Relaxed structures: SnSi15

In SnSi15, one Si atom in 30 (site 2 of 11) was replaced by B, Ge or As. All runs used one cell of 32 atoms, in which the atoms and the lattice relaxed.

SnSi15 (Pmm2), relaxed in r2SCAN:
{"group": "Pmm2", "cell": {"a": 3.897, "b": 7.803, "c": 11.022}, "sites": [["Si", "1a", 0, 0, 0.25], ["Si", "1b", 0, 0.5, 0.2499], ["Si", "1b", 0, 0.5, 0.751], ["Si", "1c", 0.5, 0, 0.1254], ["Si", "1c", 0.5, 0, 0.6057], ["Si", "1d", 0.5, 0.5, 0.1299], ["Si", "1d", 0.5, 0.5, 0.6257], ["Si", "2g", 0, 0.2528, 0.3722], ["Si", "2g", 0, 0.2647, 0.8839], ["Si", "2h", 0.5, 0.2549, 0.0054], ["Si", "2h", 0.5, 0.2553, 0.4946], ["Sn", "1a", 0, 0, 0.7499]]}

SnSi15 (Pmm2), relaxed in PBEsol:
{"group": "Pmm2", "cell": {"a": 3.89, "b": 7.788, "c": 10.991}, "sites": [["Si", "1a", 0, 0, 0.1255], ["Si", "1a", 0, 0, 0.6054], ["Si", "1b", 0, 0.5, 0.1299], ["Si", "1b", 0, 0.5, 0.6258], ["Si", "1c", 0.5, 0, 0.2501], ["Si", "1d", 0.5, 0.5, 0.2499], ["Si", "1d", 0.5, 0.5, 0.7509], ["Si", "2g", 0, 0.2547, 0.0054], ["Si", "2g", 0, 0.2557, 0.4945], ["Si", "2h", 0.5, 0.2529, 0.3722], ["Si", "2h", 0.5, 0.2649, 0.8841], ["Sn", "1c", 0.5, 0, 0.75]]}

SnSi15 (Pmm2), relaxed in r2SCAN+SOC:
{"group": "Pmm2", "cell": {"a": 3.897, "b": 7.802, "c": 11.022}, "sites": [["Si", "1a", 0, 0, 0.25], ["Si", "1b", 0, 0.5, 0.25], ["Si", "1b", 0, 0.5, 0.751], ["Si", "1c", 0.5, 0, 0.1254], ["Si", "1c", 0.5, 0, 0.6058], ["Si", "1d", 0.5, 0.5, 0.1299], ["Si", "1d", 0.5, 0.5, 0.6257], ["Si", "2g", 0, 0.2528, 0.3722], ["Si", "2g", 0, 0.2647, 0.8839], ["Si", "2h", 0.5, 0.2549, 0.0053], ["Si", "2h", 0.5, 0.2553, 0.4946], ["Sn", "1a", 0, 0, 0.7499]]}

SnSi15 (Pmm2), relaxed in HISS:
{"group": "Pmm2", "cell": {"a": 3.877, "b": 7.761, "c": 10.992}, "sites": [["Si", "1a", 0, 0, 0.25], ["Si", "1b", 0, 0.5, 0.25], ["Si", "1b", 0, 0.5, 0.7509], ["Si", "1c", 0.5, 0, 0.1254], ["Si", "1c", 0.5, 0, 0.6065], ["Si", "1d", 0.5, 0.5, 0.1298], ["Si", "1d", 0.5, 0.5, 0.6257], ["Si", "2g", 0, 0.2527, 0.3723], ["Si", "2g", 0, 0.2644, 0.8836], ["Si", "2h", 0.5, 0.2549, 0.0052], ["Si", "2h", 0.5, 0.2552, 0.4948], ["Sn", "1a", 0, 0, 0.7499]]}

SnSi15 (Pmm2), relaxed in HSE06:
{"group": "Pmm2", "cell": {"a": 3.891, "b": 7.789, "c": 11.027}, "sites": [["Si", "1a", 0, 0, 0.25], ["Si", "1b", 0, 0.5, 0.25], ["Si", "1b", 0, 0.5, 0.7509], ["Si", "1c", 0.5, 0, 0.1254], ["Si", "1c", 0.5, 0, 0.606], ["Si", "1d", 0.5, 0.5, 0.1299], ["Si", "1d", 0.5, 0.5, 0.6257], ["Si", "2g", 0, 0.2528, 0.3722], ["Si", "2g", 0, 0.2647, 0.8838], ["Si", "2h", 0.5, 0.2549, 0.0053], ["Si", "2h", 0.5, 0.2554, 0.4947], ["Sn", "1a", 0, 0, 0.75]]}

B substituting for Si (site 2 of 11) in SnSi15 (Pmm2), 1 in 30, relaxed in r2SCAN:
32
Lattice="7.6572 0 0 0 -7.7308 -0.0069 -3.8286 -0.0096 -11.002" pbc="T T T"
Si 3.829 -2.077 -9.804
Si 0 -5.68 -9.729
Si 3.829 -5.675 -9.742
Si 0 -2.075 -9.677
Si 3.829 -3.859 -8.269
Sn 3.829 -0.03 -8.307
Sn 0 -7.717 -8.232
Si 0 -3.91 -8.2
Si -1.944 -3.916 -6.84
Si 1.944 -3.916 -6.84
Si -1.951 -7.695 -6.581
Si 1.951 -7.695 -6.581
Si 1.934 -1.992 -5.443
Si 5.724 -1.992 -5.443
Si 2.115 -5.748 -5.285
Si 5.542 -5.748 -5.285
Si 0 -5.779 -4.125
B 3.829 -5.772 -4.089
Si 0 -1.954 -4.088
Si 3.829 -1.951 -4.048
Si 3.829 -7.532 -2.914
Si 3.829 -4.057 -2.911
Si 0 -7.719 -2.755
Si 0 -3.88 -2.747
Si 1.967 -3.884 -1.484
Si 5.69 -3.884 -1.484
Si 1.965 -7.71 -1.436
Si 5.692 -7.71 -1.436
Si 1.916 -5.761 -0.082
Si 5.741 -5.761 -0.082
Si 1.962 -1.97 -0.11
Si 5.695 -1.97 -0.11

B substituting for Si (site 2 of 11) in SnSi15 (Pmm2), 1 in 30, relaxed in PBEsol:
32
Lattice="7.635 0 0 0 -7.7128 -0.0082 -3.8175 -0.0116 -10.9731" pbc="T T T"
Si 3.818 -2.078 -9.79
Si 0 -5.666 -9.707
Si 3.818 -5.662 -9.717
Si 0 -2.075 -9.642
Sn 3.818 -0.036 -8.29
Sn 0 -7.697 -8.208
Si 0 -3.908 -8.171
Si 3.818 -3.849 -8.248
Si -1.941 -3.913 -6.82
Si 1.941 -3.913 -6.82
Si -1.949 -7.675 -6.558
Si 1.949 -7.675 -6.558
Si 1.93 -1.993 -5.428
Si 5.705 -1.993 -5.428
Si 2.118 -5.732 -5.264
Si 5.517 -5.732 -5.264
Si 0 -5.766 -4.121
B 3.818 -5.759 -4.079
Si 0 -1.95 -4.077
Si 3.818 -1.945 -4.03
Si 3.818 -7.505 -2.917
Si 3.818 -4.055 -2.913
Si 0 -7.7 -2.75
Si 0 -3.872 -2.739
Si 1.967 -3.874 -1.483
Si 5.668 -3.874 -1.483
Si 1.964 -7.692 -1.437
Si 5.671 -7.692 -1.437
Si 1.91 -5.748 -0.086
Si 5.725 -5.748 -0.086
Si 1.964 -1.964 -0.113
Si 5.672 -1.964 -0.113

Ge substituting for Si (site 2 of 11) in SnSi15 (Pmm2), 1 in 30, relaxed in r2SCAN:
32
Lattice="7.8039 0 0 0 -7.8114 0 -3.9019 0.0001 -11.0344" pbc="T T T"
Si 0 -5.743 -9.755
Si 3.902 -5.743 -9.754
Si 0 -2.069 -9.765
Si 3.902 -2.066 -9.741
Sn 3.902 -7.807 -8.27
Si 0 -3.9 -8.296
Si 3.902 -3.908 -8.284
Sn 0 -0.006 -8.286
Si -1.946 -3.903 -6.909
Si 1.946 -3.903 -6.909
Si -1.945 -0.004 -6.69
Si 1.945 -0.004 -6.69
Si -1.926 -5.819 -5.478
Si 1.926 -5.819 -5.478
Si 1.95 -1.995 -5.457
Si 5.854 -1.995 -5.457
Si 0 -5.836 -4.109
Ge 3.902 -5.836 -4.107
Si 0 -1.975 -4.107
Si 3.902 -1.974 -4.106
Si 0 -3.906 -2.76
Si 0 0 -2.76
Si 3.902 -3.881 -2.737
Si 3.902 -0.023 -2.738
Si 1.946 -3.902 -1.429
Si 5.858 -3.902 -1.429
Si 1.946 -0.004 -1.379
Si 5.858 -0.004 -1.379
Si 1.951 -5.82 -0.059
Si 5.853 -5.82 -0.059
Si 1.942 -1.991 -0.053
Si 5.861 -1.991 -0.053

Ge substituting for Si (site 2 of 11) in SnSi15 (Pmm2), 1 in 30, relaxed in PBEsol:
32
Lattice="7.7902 0 0 0 -7.7968 0.0001 -3.8951 0.0002 -11.0032" pbc="T T T"
Si 0 -5.732 -9.728
Si 3.895 -5.731 -9.728
Si 0 -2.067 -9.741
Si 3.895 -2.063 -9.713
Si 0 -3.892 -8.272
Si 3.895 -3.901 -8.258
Sn 0 -0.007 -8.264
Sn 3.895 -7.791 -8.246
Si -1.942 -3.896 -6.891
Si 1.942 -3.896 -6.891
Si -1.94 -0.005 -6.668
Si 1.94 -0.005 -6.668
Si -1.921 -5.805 -5.463
Si 1.921 -5.805 -5.463
Si 1.947 -1.994 -5.441
Si 5.843 -1.994 -5.441
Si 0 -5.825 -4.097
Ge 3.895 -5.824 -4.095
Si 0 -1.971 -4.095
Si 3.895 -1.97 -4.094
Si 0 -3.898 -2.751
Si 0 0 -2.754
Si 3.895 -3.872 -2.726
Si 3.895 -0.024 -2.73
Si 1.941 -3.894 -1.424
Si 5.849 -3.894 -1.424
Si 1.942 -0.004 -1.375
Si 5.848 -0.004 -1.375
Si 1.948 -5.81 -0.06
Si 5.843 -5.81 -0.06
Si 1.937 -1.986 -0.054
Si 5.853 -1.986 -0.054

Ge substituting for Si (site 2 of 11) in SnSi15 (Pmm2), 1 in 30, relaxed in HISS:
32
Lattice="7.7629 0 0 0 -7.7691 0 -3.8814 -0.0001 -11.0037" pbc="T T T"
Si 0 -5.715 -9.724
Si 3.881 -5.714 -9.723
Si 0 -2.056 -9.734
Si 3.881 -2.053 -9.711
Si 0 -3.879 -8.271
Si 3.881 -3.887 -8.26
Sn 0 -0.006 -8.263
Sn 3.881 -7.765 -8.247
Si -1.936 -3.882 -6.889
Si 1.936 -3.882 -6.889
Si -1.934 -0.004 -6.679
Si 1.934 -0.004 -6.679
Si -1.917 -5.788 -5.464
Si 1.917 -5.788 -5.464
Si 1.94 -1.983 -5.444
Si 5.823 -1.983 -5.444
Si 0 -5.806 -4.098
Ge 3.881 -5.806 -4.097
Si 0 -1.963 -4.097
Si 3.881 -1.963 -4.096
Si 0 -3.884 -2.753
Si 0 0 -2.752
Si 3.881 -3.86 -2.731
Si 3.881 -0.022 -2.731
Si 1.935 -3.881 -1.424
Si 5.828 -3.881 -1.424
Si 1.936 -0.004 -1.374
Si 5.827 -0.004 -1.374
Si 1.941 -5.789 -0.057
Si 5.822 -5.789 -0.057
Si 1.932 -1.98 -0.051
Si 5.831 -1.98 -0.051

Ge substituting for Si (site 2 of 11) in SnSi15 (Pmm2), 1 in 30, relaxed in HSE06:
32
Lattice="7.7918 0 0 0 -7.7984 0 -3.8959 0.0001 -11.0405" pbc="T T T"
Si 0 -5.734 -9.759
Si 3.896 -5.733 -9.758
Si 0 -2.066 -9.77
Si 3.896 -2.063 -9.744
Sn 3.896 -7.793 -8.275
Si 0 -3.893 -8.3
Si 3.896 -3.902 -8.287
Sn 0 -0.007 -8.292
Si -1.942 -3.896 -6.913
Si 1.942 -3.896 -6.913
Si -1.941 -0.004 -6.697
Si 1.941 -0.004 -6.697
Si -1.921 -5.808 -5.482
Si 1.921 -5.808 -5.482
Si 1.947 -1.992 -5.461
Si 5.845 -1.992 -5.461
Si 0 -5.827 -4.111
Ge 3.896 -5.827 -4.11
Si 0 -1.971 -4.11
Si 3.896 -1.97 -4.109
Si 0 -3.899 -2.762
Si 0 0 -2.761
Si 3.896 -3.872 -2.737
Si 3.896 -0.025 -2.738
Si 1.942 -3.895 -1.429
Si 5.85 -3.895 -1.429
Si 1.943 -0.004 -1.379
Si 5.849 -0.004 -1.379
Si 1.948 -5.81 -0.059
Si 5.844 -5.81 -0.059
Si 1.938 -1.988 -0.052
Si 5.853 -1.988 -0.052

As substituting for Si (site 2 of 11) in SnSi15 (Pmm2), 1 in 30, relaxed in r2SCAN (doubtful):
32
Lattice="7.8377 0 0 0 -7.8153 0.0052 -3.9189 0.0073 -10.9519" pbc="T T T"
Si 0 -5.735 -9.681
Si 3.919 -5.736 -9.684
Si 0 -2.062 -9.683
Si 3.919 -2.067 -9.693
Sn 0 -7.8 -8.206
Sn 3.919 -7.809 -8.216
Si 0 -3.902 -8.22
Si 3.919 -3.901 -8.223
Si -1.96 -3.894 -6.856
Si 1.96 -3.894 -6.856
Si -1.965 -0.004 -6.634
Si 1.965 -0.004 -6.634
Si -1.889 -5.816 -5.44
Si 1.889 -5.816 -5.44
Si 1.953 -1.993 -5.408
Si 5.885 -1.993 -5.408
As 3.919 -5.837 -4.079
Si 0 -1.973 -4.071
Si 3.919 -1.975 -4.099
Si 0 -5.837 -4.045
Si 0 -3.901 -2.73
Si 3.919 -3.854 -2.699
Si 3.919 -0.058 -2.695
Si 0 -0.001 -2.734
Si 1.95 -7.81 -1.365
Si 5.888 -7.81 -1.365
Si 1.952 -3.914 -1.424
Si 5.886 -3.914 -1.424
Si 1.96 -5.822 -0.053
Si 5.878 -5.822 -0.053
Si 1.969 -1.993 -0.063
Si 5.869 -1.993 -0.063

As substituting for Si (site 2 of 11) in SnSi15 (Pmm2), 1 in 30, relaxed in PBEsol:
32
Lattice="7.8131 0 0 0 -7.8046 0.0056 -3.9066 0.008 -10.9218" pbc="T T T"
Si 0 -5.724 -9.655
Si 3.907 -5.726 -9.659
Si 0 -2.057 -9.65
Si 3.907 -2.066 -9.671
Sn 0 -7.783 -8.18
Si 0 -3.898 -8.194
Si 3.907 -3.894 -8.202
Sn 3.907 0.005 -8.207
Si -1.956 -3.888 -6.839
Si 1.956 -3.888 -6.839
Si -1.964 -0.007 -6.613
Si 1.964 -0.007 -6.613
Si -1.889 -5.806 -5.429
Si 1.889 -5.806 -5.429
Si 1.946 -1.995 -5.394
Si 5.867 -1.995 -5.394
As 3.907 -5.828 -4.06
Si 0 -1.969 -4.06
Si 3.907 -1.971 -4.089
Si 0 -5.829 -4.03
Si 0 -3.892 -2.723
Si 3.907 -3.843 -2.69
Si 3.907 -0.06 -2.688
Si 0 -0.002 -2.728
Si 1.943 -7.8 -1.359
Si 5.87 -7.8 -1.359
Si 1.945 -3.909 -1.417
Si 5.869 -3.909 -1.417
Si 1.954 -5.815 -0.053
Si 5.859 -5.815 -0.053
Si 1.965 -1.989 -0.063
Si 5.848 -1.989 -0.063

As substituting for Si (site 2 of 11) in SnSi15 (Pmm2), 1 in 30, relaxed in r2SCAN+SOC:
32
Lattice="7.8542 0 0 0 -7.8087 0.0047 -3.9271 0.0067 -10.9344" pbc="T T T"
Si 0 -5.731 -9.667
Si 3.927 -5.732 -9.669
Si 0 -2.061 -9.672
Si 3.927 -2.065 -9.68
Sn 0 -7.796 -8.193
Si 0 -3.899 -8.207
Si 3.927 -3.898 -8.207
Sn 3.927 0.006 -8.205
Si -1.962 -3.891 -6.845
Si 1.962 -3.891 -6.845
Si -1.967 -0.004 -6.624
Si 1.967 -0.004 -6.624
Si -1.887 -5.81 -5.427
Si 1.887 -5.81 -5.427
Si 1.956 -1.992 -5.398
Si 5.898 -1.992 -5.398
As 3.927 -5.833 -4.081
Si 0 -1.973 -4.064
Si 3.927 -1.973 -4.093
Si 0 -5.832 -4.04
Si 0 -3.899 -2.723
Si 3.927 -3.856 -2.694
Si 3.927 -0.053 -2.69
Si 0 0 -2.728
Si 1.954 -7.802 -1.366
Si 5.9 -7.802 -1.366
Si 1.956 -3.913 -1.425
Si 5.898 -3.913 -1.425
Si 1.963 -5.817 -0.05
Si 5.891 -5.817 -0.05
Si 1.973 -1.992 -0.064
Si 5.881 -1.992 -0.064

As substituting for Si (site 2 of 11) in SnSi15 (Pmm2), 1 in 30, relaxed in HSE06:
32
Lattice="7.7997 0 0 0 -7.8122 0.0052 -3.8998 0.0073 -10.971" pbc="T T T"
Si 0 -5.733 -9.695
Si 3.9 -5.734 -9.7
Si 0 -2.059 -9.692
Si 3.9 -2.067 -9.704
Sn 0 -7.794 -8.219
Sn 3.9 -7.806 -8.235
Si 0 -3.902 -8.233
Si 3.9 -3.901 -8.238
Si -1.953 -3.893 -6.865
Si 1.953 -3.893 -6.865
Si -1.958 -0.004 -6.646
Si 1.958 -0.004 -6.646
Si -1.888 -5.813 -5.454
Si 1.888 -5.813 -5.454
Si 1.945 -1.993 -5.424
Si 5.855 -1.993 -5.424
As 3.9 -5.833 -4.072
Si 0 -1.971 -4.08
Si 3.9 -1.974 -4.107
Si 0 -5.836 -4.049
Si 0 -3.898 -2.738
Si 3.9 -3.84 -2.707
Si 3.9 -0.069 -2.703
Si 0 -0.003 -2.741
Si 1.941 -3.909 -1.423
Si 5.858 -3.909 -1.423
Si 1.941 0.001 -1.371
Si 5.859 0.001 -1.371
Si 1.951 -5.82 -0.058
Si 5.849 -5.82 -0.058
Si 1.959 -1.992 -0.062
Si 5.84 -1.992 -0.062
